Relaxed structures: MgSnSiO5

A uniaxial stress strained MgSnSiO5 along [001]. Positive strain is tensile. Indices refer to the conventional cell of the ordered crystal (Amm2). The atoms and the rest of the lattice relaxed, so that the only stress is the imposed one.

MgSnSiO5 (Amm2), relaxed in r2SCAN+SOC:
{"group": "Amm2", "cell": {"a": 9.823, "b": 3.706, "c": 9.758}, "sites": [["Mg", "2a", 0, 0, 0.8082], ["Mg", "2b", 0.5, 0, 0.185], ["O", "2a", 0, 0, 0.2109], ["O", "2b", 0.5, 0, 0.7851], ["O", "4c", 0.125, 0, 0.9686], ["O", "4c", 0.1775, 0, 0.6763], ["O", "4c", 0.2785, 0, 0.2976], ["O", "4c", 0.3476, 0, 0.0635], ["Si", "4c", 0.1742, 0, 0.1331], ["Sn", "4c", 0.3026, 0, 0.8664]]}

MgSnSiO5 (Amm2), +0.8% uniaxial strain along [001], relaxed in r2SCAN:
{"group": "Amm2", "cell": {"a": 9.816, "b": 3.689, "c": 9.836}, "sites": [["Mg", "2a", 0, 0, 0.8084], ["Mg", "2b", 0.5, 0, 0.185], ["O", "2a", 0, 0, 0.21], ["O", "2b", 0.5, 0, 0.7861], ["O", "4c", 0.1251, 0, 0.9687], ["O", "4c", 0.1775, 0, 0.6762], ["O", "4c", 0.2794, 0, 0.2968], ["O", "4c", 0.3477, 0, 0.0635], ["Si", "4c", 0.1743, 0, 0.1326], ["Sn", "4c", 0.3029, 0, 0.8674]]}

MgSnSiO5 (Amm2), +0.8% uniaxial strain along [001], relaxed in PBE:
{"group": "Amm2", "cell": {"a": 9.926, "b": 3.736, "c": 9.954}, "sites": [["Mg", "2a", 0, 0, 0.8082], ["Mg", "2b", 0.5, 0, 0.1845], ["O", "2a", 0, 0, 0.2102], ["O", "2b", 0.5, 0, 0.7852], ["O", "4c", 0.1248, 0, 0.9691], ["O", "4c", 0.177, 0, 0.6771], ["O", "4c", 0.2794, 0, 0.2961], ["O", "4c", 0.3474, 0, 0.0636], ["Si", "4c", 0.1745, 0, 0.1323], ["Sn", "4c", 0.3026, 0, 0.8677]]}

MgSnSiO5 (Amm2), +0.8% uniaxial strain along [001], relaxed in r2SCAN+SOC:
{"group": "Amm2", "cell": {"a": 9.815, "b": 3.688, "c": 9.836}, "sites": [["Mg", "2a", 0, 0, 0.8084], ["Mg", "2b", 0.5, 0, 0.185], ["O", "2a", 0, 0, 0.21], ["O", "2b", 0.5, 0, 0.7861], ["O", "4c", 0.1251, 0, 0.9687], ["O", "4c", 0.1775, 0, 0.6762], ["O", "4c", 0.2794, 0, 0.2968], ["O", "4c", 0.3477, 0, 0.0635], ["Si", "4c", 0.1743, 0, 0.1326], ["Sn", "4c", 0.3029, 0, 0.8675]]}

MgSnSiO5 (Amm2), +1.6% uniaxial strain along [001], relaxed in r2SCAN:
{"group": "Amm2", "cell": {"a": 9.809, "b": 3.669, "c": 9.914}, "sites": [["Mg", "2a", 0, 0, 0.8085], ["Mg", "2b", 0.5, 0, 0.1851], ["O", "2a", 0, 0, 0.2092], ["O", "2b", 0.5, 0, 0.7872], ["O", "4c", 0.1252, 0, 0.9687], ["O", "4c", 0.1775, 0, 0.676], ["O", "4c", 0.2802, 0, 0.2962], ["O", "4c", 0.3478, 0, 0.0635], ["Si", "4c", 0.1744, 0, 0.1319], ["Sn", "4c", 0.3032, 0, 0.8686]]}

MgSnSiO5 (Amm2), +1.6% uniaxial strain along [001], relaxed in PBE:
{"group": "Amm2", "cell": {"a": 9.919, "b": 3.716, "c": 10.033}, "sites": [["Mg", "2a", 0, 0, 0.8082], ["Mg", "2b", 0.5, 0, 0.1846], ["O", "2a", 0, 0, 0.2093], ["O", "2b", 0.5, 0, 0.7864], ["O", "4c", 0.1249, 0, 0.9691], ["O", "4c", 0.177, 0, 0.6769], ["O", "4c", 0.2803, 0, 0.2955], ["O", "4c", 0.3475, 0, 0.0637], ["Si", "4c", 0.1746, 0, 0.1317], ["Sn", "4c", 0.303, 0, 0.8689]]}

MgSnSiO5 (Amm2), +1.6% uniaxial strain along [001], relaxed in r2SCAN+SOC:
{"group": "Amm2", "cell": {"a": 9.809, "b": 3.668, "c": 9.914}, "sites": [["Mg", "2a", 0, 0, 0.8086], ["Mg", "2b", 0.5, 0, 0.1851], ["O", "2a", 0, 0, 0.2091], ["O", "2b", 0.5, 0, 0.7872], ["O", "4c", 0.1252, 0, 0.9687], ["O", "4c", 0.1775, 0, 0.676], ["O", "4c", 0.2802, 0, 0.2962], ["O", "4c", 0.3478, 0, 0.0635], ["Si", "4c", 0.1743, 0, 0.1319], ["Sn", "4c", 0.3032, 0, 0.8687]]}

MgSnSiO5 (Amm2), +2.4% uniaxial strain along [001], relaxed in r2SCAN:
{"group": "Amm2", "cell": {"a": 9.805, "b": 3.649, "c": 9.992}, "sites": [["Mg", "2a", 0, 0, 0.8086], ["Mg", "2b", 0.5, 0, 0.1852], ["O", "2a", 0, 0, 0.2083], ["O", "2b", 0.5, 0, 0.7884], ["O", "4c", 0.1253, 0, 0.9687], ["O", "4c", 0.1774, 0, 0.6756], ["O", "4c", 0.281, 0, 0.2957], ["O", "4c", 0.3479, 0, 0.0636], ["Si", "4c", 0.1743, 0, 0.1313], ["Sn", "4c", 0.3036, 0, 0.8699]]}

MgSnSiO5 (Amm2), +2.4% uniaxial strain along [001], relaxed in PBE:
{"group": "Amm2", "cell": {"a": 9.915, "b": 3.694, "c": 10.112}, "sites": [["Mg", "2a", 0, 0, 0.8082], ["Mg", "2b", 0.5, 0, 0.1848], ["O", "2a", 0, 0, 0.2084], ["O", "2b", 0.5, 0, 0.7876], ["O", "4c", 0.125, 0, 0.969], ["O", "4c", 0.1769, 0, 0.6764], ["O", "4c", 0.2811, 0, 0.295], ["O", "4c", 0.3476, 0, 0.0639], ["Si", "4c", 0.1745, 0, 0.131], ["Sn", "4c", 0.3034, 0, 0.8702]]}

MgSnSiO5 (Amm2), +2.4% uniaxial strain along [001], relaxed in r2SCAN+SOC:
{"group": "Amm2", "cell": {"a": 9.804, "b": 3.648, "c": 9.992}, "sites": [["Mg", "2a", 0, 0, 0.8086], ["Mg", "2b", 0.5, 0, 0.1852], ["O", "2a", 0, 0, 0.2083], ["O", "2b", 0.5, 0, 0.7884], ["O", "4c", 0.1253, 0, 0.9687], ["O", "4c", 0.1774, 0, 0.6756], ["O", "4c", 0.281, 0, 0.2957], ["O", "4c", 0.3479, 0, 0.0636], ["Si", "4c", 0.1743, 0, 0.1313], ["Sn", "4c", 0.3036, 0, 0.8699]]}

MgSnSiO5 (Amm2), +2.4% uniaxial strain along [001], other dimensions held, relaxed in r2SCAN:
{"group": "Amm2", "cell": {"a": 9.824, "b": 3.707, "c": 9.992}, "sites": [["Mg", "2a", 0, 0, 0.8081], ["Mg", "2b", 0.5, 0, 0.185], ["O", "2a", 0, 0, 0.2083], ["O", "2b", 0.5, 0, 0.7873], ["O", "4c", 0.1254, 0, 0.9691], ["O", "4c", 0.1779, 0, 0.6772], ["O", "4c", 0.2808, 0, 0.2964], ["O", "4c", 0.3474, 0, 0.0632], ["Si", "4c", 0.1749, 0, 0.1317], ["Sn", "4c", 0.3028, 0, 0.8682]]}

MgSnSiO5 (Amm2), +2.4% uniaxial strain along [001], other dimensions held, relaxed in PBE:
{"group": "Amm2", "cell": {"a": 9.934, "b": 3.755, "c": 10.112}, "sites": [["Mg", "2a", 0, 0, 0.8076], ["Mg", "2b", 0.5, 0, 0.1846], ["O", "2a", 0, 0, 0.2085], ["O", "2b", 0.5, 0, 0.7864], ["O", "4c", 0.1251, 0, 0.9695], ["O", "4c", 0.1773, 0, 0.6781], ["O", "4c", 0.2809, 0, 0.2956], ["O", "4c", 0.3471, 0, 0.0634], ["Si", "4c", 0.1752, 0, 0.1314], ["Sn", "4c", 0.3026, 0, 0.8684]]}

MgSnSiO5 (Amm2), +2.4% uniaxial strain along [001], other dimensions held, relaxed in r2SCAN+SOC:
{"group": "Amm2", "cell": {"a": 9.823, "b": 3.706, "c": 9.992}, "sites": [["Mg", "2a", 0, 0, 0.8081], ["Mg", "2b", 0.5, 0, 0.185], ["O", "2a", 0, 0, 0.2083], ["O", "2b", 0.5, 0, 0.7873], ["O", "4c", 0.1254, 0, 0.9691], ["O", "4c", 0.1779, 0, 0.6772], ["O", "4c", 0.2808, 0, 0.2964], ["O", "4c", 0.3474, 0, 0.0632], ["Si", "4c", 0.1749, 0, 0.1316], ["Sn", "4c", 0.3029, 0, 0.8682]]}
